Cr2Os (Fd-3m)

Cr2Os was derived from Cr2Ru (Fd-3m) by replacing Ru by Os.

r2SCAN: meta-GGA DFT (VASP), gave the structure
HSE06: hybrid DFT (VASP), at the r2SCAN geometry
PBEsol: plane-wave DFT (VASP), relaxed for itself
PBEsol+SOC: plane-wave DFT (VASP), at the r2SCAN geometry

Computing times, on virtual CPUs of a shared Intel Xeon server
Method | k-points | One run
r2SCAN (VASP) | 9×9×9 | not given
r2SCAN (GPAW) | 9×9×9 | 3.6 min on 4 CPUs
PBEsol (VASP) | 9×9×9 | not given
PBEsol+SOC (VASP) | 9×9×9 | not given
LAK (VASP) | 9×9×9 | not given
OFR2 (VASP) | 9×9×9 | not given
HSE06 (VASP) | 8×8×8 | not given
HSE12s (VASP) | 8×8×8 | not given
RPA@r2SCAN (VASP) | n/a | not given
One run is the wall time to compute the 6-atom cell from scratch, at fixed geometry with those k-points, plus any analysis of its bands, orbitals and charges, which differs between methods. HSE06 (VASP) takes its exact exchange from every second k-point along each axis. The RPA's time for a cell covers about twenty starts of its program, on the primitive cell and several k-meshes, which count as one run.

The properties listed below are for a state with no moment on Cr. HSE06 tends to make a metal's bands too wide and its moments too large, so a GGA is often nearer to measurement. The density of states is a broadened average over interpolated bands, and can be 20% or more from the value at the Fermi level itself.

The crystal is cubic, Fd-3m (No. 227, origin choice 1), with a = 6.611 Å. Its sites are Cr 16c (0.125, 0.125, 0.125); Os 8b (0, 0, 1/2).

Property | Method and value
Formation energy (eV/atom) | r2SCAN gives 0.176, PBEsol gives −0.001
Volume per atom (Å³) | r2SCAN gives 12.04, PBEsol gives 11.94
Density of states at E_F (states/eV per atom) | r2SCAN gives 0.74, HSE06 gives 0.59, PBEsol gives 0.75, PBEsol+SOC gives 0.81
Highest phonon at Γ (cm⁻¹) | PBEsol gives 453

It has no band gap in r2SCAN, and the states at the Fermi level are mainly Cr d and Os d. It has none in HSE06 or HSE12s either.

At 0 K, PBEsol finds no imaginary vibration at the zone centre. In r2SCAN it is unstable against its elements. The RPA's numerical error is about 5 meV per atom in a crystal with a clear gap and 15 in one without, or at times three times that, so it doesn't resolve smaller differences. Its formation energies count from magnetic elements whose own energies can be 0.1 to 0.2 eV per atom off. In RPA@r2SCAN (VASP), at the r2SCAN geometry, this crystal's formation energy from the elements is 0.062 eV/atom.